Relaxed structures: InGa2AlO6

One point defect at a time was put into InGa2AlO6: Ga-on-Al antisite; In vacancy; H interstitial. The perfect cell has 40 atoms. Its lattice was held, and the atoms relaxed.

A neutral Ga-on-Al antisite in InGa2AlO6 (R3), 40-atom cell, relaxed in PBE (VASP):
{"group": "R3", "cell": {"a": 10.246, "c": 13.771}, "sites": [["Al", "9b", 0.1664, 0.833, 0.1818], ["Ga", "3a", 0, 0, 0.1464], ["Ga", "3a", 0, 0, 0.3573], ["Ga", "3a", 0, 0, 0.8512], ["Ga", "9b", 0.0026, 0.5013, 0.1466], ["Ga", "9b", 0.1662, 0.8322, 0.6912], ["In", "3a", 0, 0, 0.6344], ["In", "9b", 0.1668, 0.3358, 0.9673], ["O", "9b", 0.0032, 0.1579, 0.754], ["O", "9b", 0.0048, 0.6547, 0.7566], ["O", "9b", 0.0067, 0.8112, 0.5816], ["O", "9b", 0.0072, 0.3107, 0.5807], ["O", "9b", 0.0122, 0.1835, 0.0891], ["O", "9b", 0.0236, 0.8645, 0.2484], ["O", "9b", 0.1731, 0.4888, 0.0892], ["O", "9b", 0.1811, 0.1497, 0.9172]]}

A neutral In vacancy in InGa2AlO6 (R3), 40-atom cell, spin-polarized, relaxed in PBE (VASP):
{"group": "R3", "cell": {"a": 10.246, "c": 13.771}, "sites": [["Al", "3a", 0, 0, 0.8328], ["Al", "9b", 0.0025, 0.5009, 0.8486], ["Ga", "3a", 0, 0, 0.1438], ["Ga", "3a", 0, 0, 0.3574], ["Ga", "9b", 0.0037, 0.4996, 0.1446], ["Ga", "9b", 0.0158, 0.5047, 0.3575], ["In", "9b", 0.0037, 0.5018, 0.6342], ["O", "9b", 0.0042, 0.3073, 0.5842], ["O", "9b", 0.0064, 0.6575, 0.7549], ["O", "9b", 0.0099, 0.1845, 0.09], ["O", "9b", 0.012, 0.7973, 0.5805], ["O", "9b", 0.0204, 0.8629, 0.2489], ["O", "9b", 0.1567, 0.0002, 0.7605], ["O", "9b", 0.1708, 0.1406, 0.9161], ["O", "9b", 0.1753, 0.4879, 0.091]]}

A neutral H interstitial in InGa2AlO6 (R3), 40-atom cell, relaxed in PBE (VASP):
41
Lattice="-5.1231 2.9578 -4.5902 5.1231 2.9578 -4.5902 0 -5.9156 -4.5902" pbc="T T T"
Al 0.079 -0.067 -11.519
O -1.542 -0.021 -10.387
O 0.761 -1.37 -10.34
O 0.769 1.34 -10.337
Ga -2.534 -1.49 -9.477
Ga 2.457 -1.438 -9.532
Ga 0.02 2.943 -9.486
H 4.391 -2.368 -8.888
In 0.002 0.01 -8.583
O 4.296 -1.804 -8.074
O 1.672 -2.677 -7.96
O -1.035 -1.712 -7.975
O -3.114 -0.086 -7.98
O 2.05 -0.125 -7.973
O -0.949 1.763 -7.973
O 1.533 2.72 -7.952
O -0.544 4.371 -7.969
O -3.46 -2.732 -7.916
Al 0.012 -2.981 -7.066
Al -2.56 1.461 -7.039
Al 2.58 1.451 -7.041
Ga -2.539 -1.495 -6.57
Ga -0.009 2.918 -6.59
Ga 2.502 -1.505 -6.498
O 0.849 -4.293 -5.794
O -1.544 -3.028 -5.764
O 0.705 -1.575 -5.794
O -1.727 0.145 -5.795
O 3.412 0.117 -5.817
O -4.109 1.413 -5.793
O 1.038 1.417 -5.796
O -1.821 2.841 -5.786
O 3.353 2.888 -5.708
Ga 0 0.035 -4.897
In 0.041 -2.886 -4.104
In -2.554 1.455 -4.083
In 2.579 1.452 -4.053
O -0.946 -1.194 -3.363
O 1.519 -0.248 -3.406
O -0.546 1.408 -3.404
Ga 0.037 -0.011 -2.022
